Relaxed structures: Sb2Te5

One point defect at a time was put into a sheet of Sb2Te5: Sb vacancy; Te vacancy (3-fold site); Sb-on-Te antisite (4-fold site). The perfect cell has 35 atoms. Its lattice was held, and the atoms relaxed.

A sheet of Sb2Te5, relaxed in PBEsol:
35
Lattice="11.812 -7.6593 0 6.9139 12.2631 0 0 0 17.5662" pbc="T T F"
Te 10.811 -5.793 6.653
Te 9.831 -1.808 6.653
Te 8.851 2.176 6.653
Te 7.872 6.161 6.653
Te 6.892 10.145 6.653
Te 5.745 -0.7 6.939
Te 15.598 -0.391 6.939
Te 4.765 3.284 6.939
Te 14.618 3.594 6.939
Te 13.638 7.578 6.939
Sb 7.568 -2.365 8.322
Sb 6.589 1.62 8.322
Sb 16.442 1.93 8.322
Sb 5.609 5.604 8.322
Sb 15.462 5.914 8.322
Te 10.832 -3.675 8.783
Te 0 0 8.783
Te 9.853 0.31 8.783
Te 8.873 4.294 8.783
Te 7.894 8.279 8.783
Sb 3.264 -1.31 9.244
Sb 13.117 -1.001 9.244
Sb 2.284 2.674 9.244
Sb 12.137 2.984 9.244
Sb 11.157 6.968 9.244
Te 5.087 -2.975 10.627
Te 4.108 1.01 10.627
Te 13.961 1.32 10.627
Te 3.128 4.994 10.627
Te 12.981 5.304 10.627
Te 11.834 -5.541 10.913
Te 10.854 -1.557 10.913
Te 9.874 2.428 10.913
Te 8.895 6.412 10.913
Te 7.915 10.397 10.913

A neutral Sb vacancy in a sheet of Sb2Te5, 35-atom cell, relaxed in PBEsol:
34
Lattice="11.812 -7.6593 0 6.9139 12.2631 0 0 0 17.5662" pbc="T T F"
Te 10.684 -5.824 6.534
Te 9.771 -1.91 6.803
Te 8.865 2.105 6.774
Te 4.78 3.288 6.844
Te 7.851 6.23 6.774
Te 6.792 10.207 6.803
Te 5.759 -0.713 6.982
Te 15.604 -0.373 6.982
Te 14.55 3.536 7.035
Te 13.551 7.598 7.035
Sb 15.43 5.906 8.334
Sb 6.441 1.657 8.38
Sb 5.496 5.503 8.38
Sb 7.439 -2.381 8.491
Sb 16.319 1.884 8.491
Te 11.765 -7.574 8.744
Te 10.83 -3.772 8.744
Te 8.825 4.282 8.819
Te 9.786 0.282 8.938
Te 7.822 8.272 8.938
Sb 3.207 -1.344 9.175
Sb 13.051 -0.997 9.175
Sb 12.092 3.002 9.261
Sb 11.126 6.931 9.261
Te 1.851 2.568 9.495
Te 4.006 0.993 10.515
Te 3.03 4.962 10.515
Te 4.986 -2.973 10.643
Te 13.871 1.271 10.643
Te 12.947 5.296 10.667
Te 10.892 -1.713 10.919
Te 7.877 10.553 10.919
Te 9.841 2.414 10.977
Te 8.858 6.409 10.977

A neutral Te vacancy (3-fold site) in a sheet of Sb2Te5, 35-atom cell, relaxed in PBEsol:
34
Lattice="11.812 -7.6593 0 6.9139 12.2631 0 0 0 17.5662" pbc="T T F"
Te 10.844 -5.785 6.471
Te 9.814 -1.813 6.755
Te 8.91 2.122 6.791
Te 4.944 3.328 6.796
Te 7.899 6.235 6.791
Te 6.875 10.142 6.755
Te 5.786 -0.71 6.975
Te 15.63 -0.363 6.975
Te 14.614 3.577 6.955
Te 13.627 7.591 6.955
Sb 15.537 5.933 8.249
Sb 7.548 -2.388 8.404
Sb 6.549 1.628 8.381
Sb 16.413 1.941 8.404
Sb 5.578 5.579 8.381
Te 11.896 -7.424 8.721
Te 11.015 -3.844 8.721
Sb 2.163 2.645 8.778
Te 9.843 0.253 8.921
Te 8.878 4.295 8.886
Te 7.859 8.324 8.921
Sb 3.214 -1.322 9.173
Sb 13.067 -1.013 9.173
Sb 12.145 2.976 9.273
Sb 11.161 6.98 9.273
Te 3.914 1.12 10.42
Te 3.008 4.807 10.42
Te 5.03 -2.931 10.645
Te 13.93 1.255 10.645
Te 13.04 5.319 10.6
Te 10.927 -1.762 10.903
Te 7.885 10.612 10.903
Te 9.917 2.429 10.996
Te 8.934 6.431 10.996

A neutral Sb-on-Te antisite (4-fold site) in a sheet of Sb2Te5, 35-atom cell, spin-polarized, relaxed in PBEsol:
35
Lattice="11.812 -7.6593 0 6.9139 12.2631 0 0 0 17.5662" pbc="T T F"
Te 10.847 -5.759 6.634
Te 6.94 10.132 6.634
Te 9.811 -1.814 6.669
Te 8.819 2.168 6.667
Te 7.851 6.156 6.669
Te 14.659 3.604 6.93
Te 5.725 -0.709 6.96
Te 15.62 -0.368 6.98
Te 4.743 3.283 6.96
Te 13.668 7.569 6.98
Sb 6.56 1.613 8.342
Sb 16.503 2.002 8.344
Sb 15.55 5.878 8.344
Sb 7.54 -2.369 8.367
Sb 5.582 5.595 8.367
Te 10.832 -3.673 8.783
Sb 0 0 8.783
Te 9.853 0.309 8.783
Te 8.873 4.295 8.783
Te 7.894 8.277 8.783
Sb 3.176 -1.274 9.222
Sb 13.144 -0.991 9.199
Sb 2.223 2.602 9.222
Sb 12.165 2.991 9.224
Sb 11.186 6.973 9.199
Te 5.058 -2.965 10.586
Te 4.067 1 10.637
Te 13.983 1.321 10.606
Te 3.106 4.972 10.586
Te 13.001 5.313 10.606
Te 11.785 -5.528 10.932
Te 10.875 -1.552 10.897
Te 9.907 2.436 10.899
Te 8.915 6.417 10.897
Te 7.879 10.363 10.932
